Computed properties of HfMo2CrN4 (P-6m2)

HfMo2CrN4 was derived from HfMo2CrN4 (P3m1; itself made from MoN by substitution) by rearranging the Cr and Hf atoms into a pattern of space group P-6m2.

Method
Structure relaxed by PBEsol in the program VASP. Also run on that structure: the hybrid HSE06 (VASP) and r2SCAN (Quantum ESPRESSO). Relaxed separately: the machine-learned potential SevenNet-0.

Computing times, on virtual CPUs of a shared Intel Xeon server
Method | k-points | One run
PBEsol (VASP) | 12×12×2 | not given
r2SCAN (Quantum ESPRESSO) | 12×12×2 | 13 min on 16 CPUs
MGGAC (VASP) | 12×12×2 | not given
HSE06 (VASP) | 7×7×1 | not given
SevenNet-0 | n/a | under 1 s on 1 CPU
PBEsol+DMFT (w2dynamics) | 14×14×2 | not given
One run is the wall time to compute the 16-atom cell from scratch, at fixed geometry with those k-points, plus any analysis of its bands, orbitals and charges, which differs between methods. DMFT's k-points and times are for primitive cells, which can have fewer atoms, and one run covers its bands and all the iterations of its loop.

A machine-learned potential finds that this structure, once disturbed, distorts and gains at least 9 meV per atom. The density of states is a broadened average over interpolated bands, and can be 20% or more from the value at the Fermi level itself. The spins were started parallel, and another order may lie lower.

Structure
The crystal is hexagonal (P-6m2). Its primitive cell in extended XYZ format, in Å:
16
Lattice="2.8631 0 0 -1.4316 2.4795 0 0 0 22.1359" pbc="T T T"
N 1.432 0.827 1.496
N 1.432 0.827 12.571
N 0 1.653 4.524
N 0 1.653 14.996
N 1.432 0.827 6.949
N 1.432 0.827 18.023
N 0 1.653 9.76
N 0 1.653 20.828
Cr 0 0 5.732
Cr 0 0 13.787
Hf 0 0 16.514
Hf 0 0 3.006
Mo 0 0 0.098
Mo 0 0 11.167
Mo 0 0 8.353
Mo 0 0 19.422

Properties
Formation energy (eV/atom): PBEsol gives −0.818, SevenNet-0 gives −0.675
Spin moment per atom (μB): PBEsol gives 0.16, HSE06 gives 0.37, r2SCAN gives 0.35
Volume per atom (Å³): PBEsol gives 9.82, SevenNet-0 gives 10.27
Density of states within 0.4 eV of E_F (states/eV per atom): PBEsol gives 0.48, r2SCAN gives 0.33

It has no band gap in PBEsol, and the states at the Fermi level are mainly Cr d and Mo d. Dynamical mean-field theory (PBEsol+DMFT in w2dynamics; U = 5.7 eV and J = 0.7 eV on Cr d; U = 3.7 eV and J = 0.53 eV on Mo d; a static U of 6 eV on N p) describes the paramagnet at 600 K. Such results depend on U and J, and some true Mott insulators stay metals. The paramagnet is a bad metal, in which d electrons of Cr scatter too strongly to form quasiparticles, so it has no mass enhancement. It has unscreened d moments of up to 2.0 μB.

Stability
At 0 K, SevenNet-0 finds it unstable, with imaginary vibration at the zone centre (down to 156i cm⁻¹).